Relaxed structures: Au5Ag6Sn

Films of Au5Ag6Sn with (001) faces were cut to different thicknesses. Each has the bulk's composition, and bare surfaces. Indices refer to the conventional cell of the ordered crystal (Immm). On the tetragonal axes of the simpler crystal in which Sn and Au aren't told apart, (001) is of the type {110}. The in-plane lattice was held at the bulk's, and all atoms relaxed.

Au5Ag6Sn (Immm), relaxed in PBEsol:
{"group": "Immm", "cell": {"a": 4.022, "b": 8.361, "c": 12.299}, "sites": [["Ag", "4g", 0, 0.2428, 0], ["Ag", "8l", 0, 0.2533, 0.3319], ["Au", "2b", 0, 0.5, 0.5], ["Au", "4i", 0, 0, 0.167], ["Au", "4j", 0, 0.5, 0.1671], ["Sn", "2c", 0, 0, 0.5]]}

The (001) surface of Au5Ag6Sn (Immm), 6.1 Å film, relaxed in r2SCAN:
12
Lattice="4.0623 0 0 0 8.4881 0 0 0 17.1363" pbc="T T F"
Ag 0 2.175 6.468
Ag 0 6.313 6.468
Au 2.031 0 6.614
Au 2.031 4.244 6.589
Sn 0 0 8.568
Ag 2.031 2.19 8.568
Au 0 4.244 8.568
Ag 2.031 6.298 8.568
Au 2.031 0 10.522
Au 2.031 4.244 10.547
Ag 0 2.175 10.668
Ag 0 6.313 10.668

The (001) surface of Au5Ag6Sn (Immm), 6.1 Å film, relaxed in PBEsol:
12
Lattice="4.0219 0 0 0 8.3616 0 0 0 17.1363" pbc="T T F"
Ag 0 2.135 6.495
Ag 0 6.227 6.495
Au 2.011 0 6.618
Au 2.011 4.181 6.608
Sn 0 0 8.568
Ag 2.011 2.151 8.568
Au 0 4.181 8.568
Ag 2.011 6.211 8.568
Au 2.011 0 10.518
Au 2.011 4.181 10.528
Ag 0 2.135 10.642
Ag 0 6.227 10.642

The (001) surface of Au5Ag6Sn (Immm), 12.3 Å film, relaxed in r2SCAN:
24
Lattice="4.0623 0 0 0 8.4881 0 0 0 23.2862" pbc="T T F"
Ag 0 2.193 6.447
Ag 0 6.295 6.447
Au 2.031 0 6.552
Au 2.031 4.244 6.555
Sn 0 0 8.517
Ag 2.031 2.2 8.548
Ag 2.031 6.288 8.548
Au 0 4.244 8.565
Au 2.031 0 10.561
Ag 0 2.169 10.627
Ag 0 6.319 10.627
Au 2.031 4.244 10.666
Au 0 0 12.62
Ag 2.031 2.075 12.659
Au 0 4.244 12.725
Ag 2.031 6.413 12.659
Au 2.031 0 14.721
Ag 0 2.044 14.738
Ag 0 6.445 14.738
Sn 2.031 4.244 14.769
Au 0 0 16.732
Au 0 4.244 16.734
Ag 2.031 2.051 16.839
Ag 2.031 6.437 16.839

The (001) surface of Au5Ag6Sn (Immm), 12.3 Å film, relaxed in PBEsol:
24
Lattice="4.0219 0 0 0 8.3616 0 0 0 23.2862" pbc="T T F"
Ag 0 2.149 6.507
Ag 0 6.213 6.507
Au 2.011 0 6.592
Au 2.011 4.181 6.612
Sn 0 0 8.551
Ag 2.011 2.156 8.578
Au 0 4.181 8.594
Ag 2.011 6.205 8.578
Au 2.011 0 10.584
Ag 0 2.127 10.637
Ag 0 6.235 10.637
Au 2.011 4.181 10.66
Au 0 0 12.627
Ag 2.011 2.054 12.649
Ag 2.011 6.307 12.649
Au 0 4.181 12.703
Au 2.011 0 14.692
Ag 0 2.024 14.708
Sn 2.011 4.181 14.736
Ag 0 6.337 14.708
Au 0 0 16.674
Au 0 4.181 16.694
Ag 2.011 2.032 16.779
Ag 2.011 6.33 16.779

The (001) surface of Au5Ag6Sn (Immm), 18.4 Å film, relaxed in r2SCAN:
36
Lattice="4.0623 0 0 0 8.4881 0 0 0 29.436" pbc="T T F"
Ag 0 2.186 6.403
Ag 0 6.302 6.403
Au 2.031 0 6.499
Au 2.031 4.244 6.515
Sn 0 0 8.472
Ag 2.031 2.198 8.516
Au 0 4.244 8.526
Ag 2.031 6.29 8.516
Au 2.031 0 10.539
Ag 0 2.155 10.59
Au 2.031 4.244 10.614
Ag 0 6.333 10.59
Au 0 0 12.609
Ag 2.031 2.077 12.624
Ag 2.031 6.411 12.624
Au 0 4.244 12.664
Au 2.031 0 14.718
Ag 0 2.034 14.718
Sn 2.031 4.244 14.718
Ag 0 6.454 14.718
Au 0 0 16.827
Ag 2.031 2.077 16.812
Au 0 4.244 16.772
Ag 2.031 6.411 16.812
Ag 0 2.155 18.846
Au 2.031 4.244 18.822
Ag 0 6.333 18.846
Au 2.031 0 18.897
Ag 2.031 2.198 20.92
Au 0 4.244 20.91
Ag 2.031 6.29 20.92
Sn 0 0 20.964
Au 2.031 0 22.937
Au 2.031 4.244 22.921
Ag 0 2.186 23.033
Ag 0 6.302 23.033

The (001) surface of Au5Ag6Sn (Immm), 18.4 Å film, relaxed in PBEsol:
36
Lattice="4.0219 0 0 0 8.3616 0 0 0 29.436" pbc="T T F"
Ag 0 2.144 6.492
Ag 0 6.217 6.492
Au 2.011 0 6.571
Au 2.011 4.181 6.603
Sn 0 0 8.539
Ag 2.011 2.154 8.575
Au 0 4.181 8.584
Ag 2.011 6.208 8.575
Au 2.011 0 10.591
Ag 0 2.118 10.63
Au 2.011 4.181 10.644
Ag 0 6.243 10.63
Au 0 0 12.64
Ag 2.011 2.053 12.645
Ag 2.011 6.309 12.645
Au 0 4.181 12.679
Au 2.011 0 14.718
Ag 0 2.015 14.718
Sn 2.011 4.181 14.718
Ag 0 6.346 14.718
Au 0 0 16.796
Ag 2.011 2.053 16.791
Au 0 4.181 16.757
Ag 2.011 6.309 16.791
Au 2.011 0 18.845
Ag 0 2.118 18.806
Au 2.011 4.181 18.792
Ag 0 6.243 18.806
Sn 0 0 20.897
Ag 2.011 2.154 20.861
Au 0 4.181 20.852
Ag 2.011 6.208 20.861
Au 2.011 4.181 22.833
Au 2.011 0 22.865
Ag 0 2.144 22.944
Ag 0 6.217 22.944
